BaPdGa3 (I4mm)

BaPdGa3 was modelled from BaRhGa3 (I4mm) by replacing Rh by Pd.

r2SCAN: meta-GGA DFT (our DFT code), gave the structure
PBEsol: plane-wave DFT (our DFT code), relaxed for itself

Computing times, on virtual CPUs of a shared AMD EPYC server
Method | k-points | One run
r2SCAN (our DFT code) | 9×9×9 | 71 s on 1 CPU
PBEsol (our DFT code) | 9×9×9 | 42 s on 1 CPU
TM (VASP) | 9×9×9 | not given
LAK (VASP) | 9×9×9 | not given
HSE06 (our DFT code) | 7×7×7 | 59 s on 4 CPUs
One run is the wall time to compute the 5-atom cell from scratch, at fixed geometry with those k-points, plus any analysis of its bands, orbitals and charges, which differs between methods.

The plasma energy is the unscreened one, from the bands' slopes on the Fermi surface, which was sampled on a fine grid of its own, and not on the k-mesh. It is not the plasmon's energy, which is shifted by transitions between bands. Among metals that have been measured, Drude fits to optical data mostly come within 10% of such values for simple and noble metals. They are up to about 40% lower for transition metals and their compounds, and lower still for strongly correlated ones. The mean over directions is a root mean square. The resistivity is only the part that phonons cause in a perfect, ordered crystal, by the Boltzmann equation with harmonic phonons and no thermal expansion. In tests, half of 74 compounds measured 1.1 to 2 times r2SCAN's value, or 1.2 to 2.1 times PBEsol's, in part from their defects. A quarter measured more, carbides often several times as much, and a few about a third less than was computed. The mean over directions is the inverse of the mean conductivity, and is near a polycrystal's value.

The crystal is tetragonal, I4mm (No. 107), with a = 4.483 Å, c = 10.900 Å. Its sites are Ga 2a (0, 0, 0.3900), 4b (0, 1/2, 0.2499); Pd 2a (0, 0, 0.6334); Ba 2a (0, 0, 0.9996).

At 0 K, r2SCAN finds no imaginary vibration in a supercell of 135 atoms.

Formation energy (eV/atom): r2SCAN gives −0.603, PBEsol gives −0.587
Volume per atom (Å³): r2SCAN gives 21.91, PBEsol gives 21.27
Resistivity from phonons at 300 K (mean over directions), in μΩ cm: r2SCAN gives 23.4, PBEsol gives 23.4
Drude plasma energy (mean over directions), in eV: r2SCAN gives 5.27, PBEsol gives 5.18

It has no band gap in r2SCAN. It has none in HSE06 either.